Relaxed structures: WO3

One point defect at a time was put into WO3: O vacancy; W vacancy; H interstitial. The perfect cell has 32 atoms. Its lattice was held, and the atoms relaxed.

A neutral H interstitial in WO3 (Pm-3m), 32-atom cell, spin-polarized, relaxed in PBEsol (VASP):
{"group": "Pm-3m", "cell": {"a": 7.616}, "sites": [["H", "1a", 0, 0, 0], ["O", "12i", 0, 0.2502, 0.2502], ["O", "12j", 0.2501, 0.2501, 0.5], ["W", "8g", 0.2501, 0.2501, 0.2501]]}
